Relaxed structures: Ta2Nb2Mn

One point defect at a time was put into Ta2Nb2Mn: Nb vacancy; Ta vacancy. The perfect cell has 25 atoms. Its lattice was held, and the atoms relaxed.

A neutral Nb vacancy in Ta2Nb2Mn (I4/mmm), 25-atom cell, relaxed in r2SCAN:
{"group": "I4", "cell": {"a": 7.096, "c": 16.317}, "sites": [["Mn", "2a", 0, 0, 0.7985], ["Mn", "8c", 0.1015, 0.6976, 0.3007], ["Nb", "2a", 0, 0, 0.6004], ["Nb", "8c", 0.0913, 0.7098, 0.0981], ["Nb", "8c", 0.0949, 0.6997, 0.4989], ["Ta", "2a", 0, 0, 0.2147], ["Ta", "2a", 0, 0, 0.3935], ["Ta", "8c", 0.0952, 0.708, 0.8924], ["Ta", "8c", 0.103, 0.6994, 0.7083]]}

A neutral Nb vacancy in Ta2Nb2Mn (I4/mmm), 25-atom cell, relaxed in PBEsol:
{"group": "I4", "cell": {"a": 7.056, "c": 16.106}, "sites": [["Mn", "2a", 0, 0, 0.1985], ["Mn", "8c", 0.102, 0.6979, 0.7006], ["Nb", "2a", 0, 0, 0.0004], ["Nb", "8c", 0.0923, 0.7084, 0.4978], ["Nb", "8c", 0.0966, 0.6996, 0.899], ["Ta", "2a", 0, 0, 0.6132], ["Ta", "2a", 0, 0, 0.7938], ["Ta", "8c", 0.0949, 0.7078, 0.2933], ["Ta", "8c", 0.103, 0.6992, 0.1078]]}

A neutral Ta vacancy in Ta2Nb2Mn (I4/mmm), 25-atom cell, relaxed in r2SCAN:
{"group": "I4", "cell": {"a": 7.096, "c": 16.317}, "sites": [["Mn", "2a", 0, 0, 0.7982], ["Mn", "8c", 0.1045, 0.6907, 0.3002], ["Nb", "2a", 0, 0, 0.5989], ["Nb", "2a", 0, 0, 0.9933], ["Nb", "8c", 0.0942, 0.7134, 0.1045], ["Nb", "8c", 0.1014, 0.7027, 0.4996], ["Ta", "2a", 0, 0, 0.3808], ["Ta", "8c", 0.0935, 0.701, 0.7099], ["Ta", "8c", 0.0995, 0.6965, 0.891]]}

A neutral Ta vacancy in Ta2Nb2Mn (I4/mmm), 25-atom cell, relaxed in PBEsol:
{"group": "I4", "cell": {"a": 7.056, "c": 16.106}, "sites": [["Mn", "2a", 0, 0, 0.198], ["Mn", "8c", 0.1046, 0.6908, 0.7005], ["Nb", "2a", 0, 0, 0.3946], ["Nb", "2a", 0, 0, 0.9987], ["Nb", "8c", 0.0946, 0.7111, 0.5042], ["Nb", "8c", 0.1016, 0.7024, 0.8994], ["Ta", "2a", 0, 0, 0.7809], ["Ta", "8c", 0.0947, 0.7009, 0.1089], ["Ta", "8c", 0.1003, 0.6969, 0.2918]]}
